Relaxed structures: TeAsCl

Sheets with different numbers of (0001) layers were taken from layered TeAsCl, stacked as in the bulk. Indices refer to the conventional cell of the ordered crystal (P63mc). Each sheet stands free in vacuum, and its atoms and in-plane lattice relaxed.

TeAsCl (P63mc), relaxed in rVV10:
{"group": "P6_3mc", "cell": {"a": 3.974, "c": 12.116}, "sites": [["As", "2b", "1/3", "2/3", 0.9972], ["Cl", "2a", 0, 0, 0.1378], ["Te", "2b", "1/3", "2/3", 0.3642]]}

A sheet of TeAsCl (P63mc), 1 layer, relaxed in r2SCAN+D3(BJ):
3
Lattice="3.8913 0 0 -1.9456 3.3699 0 0 0 16.3147" pbc="T T F"
Te 1.946 1.123 6.556
As 0 2.247 8.165
Cl 0 0 9.705

A sheet of TeAsCl (P63mc), 1 layer, relaxed in rVV10:
3
Lattice="3.9596 0 0 -1.9798 3.4291 0 0 0 16.3147" pbc="T T F"
Te 1.98 1.143 6.527
As 0 2.286 8.169
Cl 0 0 9.73

A sheet of TeAsCl (P63mc), 2 layers, relaxed in r2SCAN+D3(BJ):
6
Lattice="3.8929 0 0 -1.9465 3.3714 0 0 0 22.3732" pbc="T T F"
Te 1.946 1.124 6.424
As 0 2.248 8.029
Cl 0 0 9.572
Te 0 2.248 12.75
As 1.946 1.124 14.355
Cl 0 0 15.898

A sheet of TeAsCl (P63mc), 2 layers, relaxed in rVV10:
6
Lattice="3.9678 0 0 -1.9839 3.4362 0 0 0 22.3732" pbc="T T F"
Te 1.984 1.145 6.436
As 0 2.291 8.07
Cl 0 0 9.643
Te 0 2.291 12.681
As 1.984 1.145 14.317
Cl 0 0 15.881

A sheet of TeAsCl (P63mc), 3 layers, relaxed in r2SCAN+D3(BJ):
9
Lattice="3.8975 0 0 -1.9488 3.3754 0 0 0 28.4318" pbc="T T F"
Te 1.949 1.125 6.339
As 0 2.25 7.927
Cl 0 0 9.481
Te 0 2.25 12.618
As 1.949 1.125 14.214
Cl 0 0 15.777
Te 1.949 1.125 18.9
As 0 2.25 20.5
Cl 0 0 22.049

A sheet of TeAsCl (P63mc), 3 layers, relaxed in rVV10:
9
Lattice="3.9728 0 0 -1.9864 3.4406 0 0 0 28.4318" pbc="T T F"
Te 1.986 1.147 6.361
As 0 2.294 7.98
Cl 0 0 9.566
Te 0 2.294 12.588
As 1.986 1.147 14.214
Cl 0 0 15.814
Te 1.986 1.147 18.816
As 0 2.294 20.447
Cl 0 0 22.02

A sheet of TeAsCl (P63mc), 5 layers, relaxed in r2SCAN+D3(BJ):
15
Lattice="3.8934 0 0 -1.9467 3.3718 0 0 0 40.5488" pbc="T T F"
Te 1.947 1.124 6.183
As 0 2.248 7.766
Cl 0 0 9.351
Te 0 2.248 12.425
As 1.947 1.124 14.018
Cl 0 0 15.618
Te 1.947 1.124 18.666
As 0 2.248 20.259
Cl 0 0 21.86
Te 0 2.248 24.908
As 1.947 1.124 26.502
Cl 0 0 28.102
Te 1.947 1.124 31.156
As 0 2.248 32.753
Cl 0 0 34.321

A sheet of TeAsCl (P63mc), 5 layers, relaxed in rVV10:
15
Lattice="3.9752 0 0 -1.9876 3.4426 0 0 0 40.5488" pbc="T T F"
Te 1.988 1.148 6.348
As 0 2.295 7.956
Cl 0 0 9.574
Te 0 2.295 12.498
As 1.988 1.148 14.117
Cl 0 0 15.755
Te 1.988 1.148 18.638
As 0 2.295 20.256
Cl 0 0 21.897
Te 0 2.295 24.778
As 1.988 1.148 26.396
Cl 0 0 28.035
Te 1.988 1.148 30.935
As 0 2.295 32.557
Cl 0 0 34.147
